Relaxed structures: ScInN2

In ScInN2, every Sc atom was replaced by B or Ga. Each began in the structure of ScInN2, and the atoms and the lattice relaxed within its symmetry.

ScInN2 (I-42d), relaxed in rev-vdW-DF2 (CP2K):
{"group": "I-42d", "cell": {"a": 4.949, "c": 9.98}, "sites": [["In", "4b", 0, 0, 0.5], ["N", "8d", 0.2329, 0.25, 0.125], ["Sc", "4a", 0, 0, 0]]}

BInN2 (I-42d), relaxed in PBEsol (VASP):
{"group": "I-42d", "cell": {"a": 4.493, "c": 7.575}, "sites": [["B", "4a", 0, 0, 0], ["In", "4b", 0, 0, 0.5], ["N", "8d", 0.1461, 0.25, 0.125]]}

BInN2 (I-42d), relaxed in rev-vdW-DF2 (CP2K):
{"group": "I-42d", "cell": {"a": 4.54, "c": 7.641}, "sites": [["B", "4a", 0, 0, 0], ["In", "4b", 0, 0, 0.5], ["N", "8d", 0.1447, 0.25, 0.125]]}

GaInN2 (I-42d), relaxed in PBEsol (VASP):
{"group": "I-42d", "cell": {"a": 4.763, "c": 9.362}, "sites": [["Ga", "4a", 0, 0, 0], ["In", "4b", 0, 0, 0.5], ["N", "8d", 0.2139, 0.25, 0.125]]}

GaInN2 (I-42d), relaxed in rev-vdW-DF2 (CP2K):
{"group": "I-42d", "cell": {"a": 4.824, "c": 9.492}, "sites": [["Ga", "4a", 0, 0, 0], ["In", "4b", 0, 0, 0.5], ["N", "8d", 0.214, 0.25, 0.125]]}

GaInN2 (I-42d), held on the lattice of ScInN2, relaxed in PBEsol (VASP):
{"group": "I-42d", "cell": {"a": 4.9, "c": 9.889}, "sites": [["Ga", "4a", 0, 0, 0], ["In", "4b", 0, 0, 0.5], ["N", "8d", 0.2151, 0.25, 0.125]]}

GaInN2 (I-42d), held on the lattice of ScInN2, relaxed in rev-vdW-DF2 (CP2K):
{"group": "I-42d", "cell": {"a": 4.949, "c": 9.982}, "sites": [["Ga", "4a", 0, 0, 0], ["In", "4b", 0, 0, 0.5], ["N", "8d", 0.2152, 0.25, 0.125]]}
